Relaxed structures: GeSi5

In GeSi5, every Ge atom was replaced by C or Sn. Each began in the structure of GeSi5, and the atoms and the lattice relaxed within its symmetry.

SnSi5 (I-4m2), held on the lattice of GeSi5, relaxed in r2SCAN:
{"group": "I-4m2", "cell": {"a": 3.874, "c": 16.418}, "sites": [["Si", "2d", 0, 0.5, 0.75], ["Si", "4e", 0, 0, 0.3283], ["Si", "4f", 0, 0.5, 0.0948], ["Sn", "2a", 0, 0, 0]]}
